Relaxed structures: InCuO

In InCuO, every In atom was replaced by Ag, Au, Hg or Tl. Each began in the structure of InCuO, and the atoms and the lattice relaxed within its symmetry.

InCuO (P21/m), unstable to distortion according to a learned potential, relaxed in PBEsol (Quantum ESPRESSO):
{"group": "P2_1/m", "cell": {"a": 6.038, "b": 5.697, "c": 6.203, "beta": 111.83}, "sites": [["Cu", "2d", 0.5, 0, 0.5], ["Cu", "2e", 0.3266, 0.25, 0.0939], ["In", "2c", 0, 0, 0.5], ["In", "2e", 0.2509, 0.75, 0.0624], ["O", "2e", 0.0597, 0.25, 0.8321], ["O", "2e", 0.4054, 0.75, 0.6312]]}

AgCuO (P21/m), relaxed in r2SCAN (VASP):
{"group": "P2_1/m", "cell": {"a": 4.774, "b": 6.076, "c": 6.423, "beta": 102.36}, "sites": [["Ag", "2b", 0.5, 0, 0], ["Ag", "2e", 0.012, 0.75, 0.7164], ["Cu", "2d", 0.5, 0, 0.5], ["Cu", "2e", 0.0424, 0.75, 0.2254], ["O", "2e", 0.2087, 0.25, 0.0291], ["O", "2e", 0.2836, 0.75, 0.488]]}

AgCuO (P21/m), relaxed in PBEsol (Quantum ESPRESSO):
{"group": "P2_1/m", "cell": {"a": 4.729, "b": 5.826, "c": 6.632, "beta": 105.51}, "sites": [["Ag", "2b", 0.5, 0, 0], ["Ag", "2e", 0.0031, 0.75, 0.7215], ["Cu", "2d", 0.5, 0, 0.5], ["Cu", "2e", 0.0397, 0.75, 0.2346], ["O", "2e", 0.1993, 0.25, 0.0273], ["O", "2e", 0.2693, 0.75, 0.503]]}

AuCuO (P21/m), relaxed in PBEsol (Quantum ESPRESSO):
{"group": "P2_1/m", "cell": {"a": 4.495, "b": 6.471, "c": 6.104, "beta": 96.2}, "sites": [["Au", "2b", 0.5, 0, 0], ["Au", "2e", 0.0237, 0.75, 0.7107], ["Cu", "2d", 0.5, 0, 0.5], ["Cu", "2e", 0.0546, 0.75, 0.2149], ["O", "2e", 0.2263, 0.25, 0.027], ["O", "2e", 0.3059, 0.75, 0.47]]}

HgCuO (P21/m), unstable to distortion according to a learned potential, relaxed in PBEsol (Quantum ESPRESSO):
{"group": "P2_1/m", "cell": {"a": 5.774, "b": 6.437, "c": 6.03, "beta": 117.95}, "sites": [["Cu", "2c", 0, 0, 0.5], ["Cu", "2e", 0.3063, 0.25, 0.9509], ["Hg", "2d", 0.5, 0, 0.5], ["Hg", "2e", 0.1603, 0.75, 0.9922], ["O", "2e", 0.1584, 0.25, 0.6112], ["O", "2e", 0.4847, 0.75, 0.7104]]}

TlCuO (P21/m), unstable to distortion according to a learned potential, relaxed in PBEsol (Quantum ESPRESSO):
{"group": "P2_1/m", "cell": {"a": 6.064, "b": 6.245, "c": 6.135, "beta": 108.94}, "sites": [["Cu", "2d", 0.5, 0, 0.5], ["Cu", "2e", 0.3113, 0.25, 0.1242], ["O", "2e", 0.0796, 0.25, 0.8601], ["O", "2e", 0.4311, 0.75, 0.6138], ["Tl", "2c", 0, 0, 0.5], ["Tl", "2e", 0.2654, 0.75, 0.0568]]}

HgCuO (P21/m), held on the lattice of InCuO, relaxed in r2SCAN (VASP):
{"group": "P2_1/m", "cell": {"a": 6.227, "b": 5.663, "c": 6.388, "beta": 114.21}, "sites": [["Cu", "2d", 0.5, 0, 0.5], ["Cu", "2e", 0.3466, 0.25, 0.0557], ["Hg", "2c", 0, 0, 0.5], ["Hg", "2e", 0.2519, 0.75, 0.0548], ["O", "2e", 0.1013, 0.25, 0.769], ["O", "2e", 0.432, 0.75, 0.6432]]}

HgCuO (P21/m), held on the lattice of InCuO, relaxed in PBEsol (Quantum ESPRESSO):
{"group": "P2_1/m", "cell": {"a": 6.037, "b": 5.698, "c": 6.203, "beta": 111.83}, "sites": [["Cu", "2d", 0.5, 0, 0.5], ["Cu", "2e", 0.3401, 0.25, 0.0534], ["Hg", "2c", 0, 0, 0.5], ["Hg", "2e", 0.2598, 0.75, 0.0617], ["O", "2e", 0.0924, 0.25, 0.7712], ["O", "2e", 0.4354, 0.75, 0.6486]]}
